Computed properties of AgCu3Au3 (I4mm)

AgCu3Au3 was built from AgCu3In3 (Fmm2; itself made from In by substitution) by replacing In by Al, then replacing Al by Au.

Structure relaxed by r2SCAN in our DFT code. Relaxed separately: the hybrid HSE06 (our DFT code), PBEsol (our DFT code) and the machine-learned potential MACE-MPA-0.

Computing times, on virtual CPUs of a shared AMD EPYC server
Method | k-points | One run
r2SCAN (our DFT code) | 11×11×11 | 2.2 min on 1 CPU
r2SCAN (VASP) | 11×11×11 | not given
PBEsol (our DFT code) | 11×11×11 | 99 s on 1 CPU
MS1 (VASP) | 11×11×11 | not given
r2SCAN+SOC (our DFT code) | 11×11×11 | 3.2 min on 2 CPUs
HSE06 (our DFT code) | 9×9×9 | 69 s on 12 CPUs
MACE-MPA-0 | n/a | under 1 s on 1 CPU
One run is the wall time to compute the 7-atom cell from scratch, at fixed geometry with those k-points, plus any analysis of its bands, orbitals and charges, which differs between methods.

The cell's proportions changed by 49% as it relaxed. HSE06 tends to make a metal's bands too wide and its moments too large, so a GGA is often nearer to measurement. The density of states is a broadened average over interpolated bands, and can be 20% or more from the value at the Fermi level itself.

Property | Method and value
Formation energy (eV/atom) | r2SCAN gives −0.007, HSE06 gives −0.028, PBEsol gives −0.008, MACE-MPA-0 gives −0.004
Volume per atom (Å³) | r2SCAN gives 14.92, HSE06 gives 15.24, PBEsol gives 14.55, MACE-MPA-0 gives 15.51
Bulk modulus (GPa) | MACE-MPA-0 gives 120
Density of states at E_F (states/eV per atom) | r2SCAN gives 0.27, HSE06 gives 0.22, PBEsol gives 0.28
Highest phonon at Γ (cm⁻¹) | PBEsol gives 222, MACE-MPA-0 gives 195

It has no band gap in r2SCAN. It has none in HSE06 either.

At 0 K, PBEsol finds no imaginary vibration at the zone centre, though MACE-MPA-0 finds a vibration that is very soft or unstable.

{"space_group": "I4mm (No. 107)", "abc_angstrom": [2.883, 2.883, 25.135], "angles": [90, 90, 90], "sites": [["Cu", "2a", 0, 0, 0.9913], ["Cu", "2a", 0, 0, 0.8533], ["Cu", "2a", 0, 0, 0.2978], ["Ag", "2a", 0, 0, 0.5614], ["Au", "2a", 0, 0, 0.4223], ["Au", "2a", 0, 0, 0.7296], ["Au", "2a", 0, 0, 0.1443]]}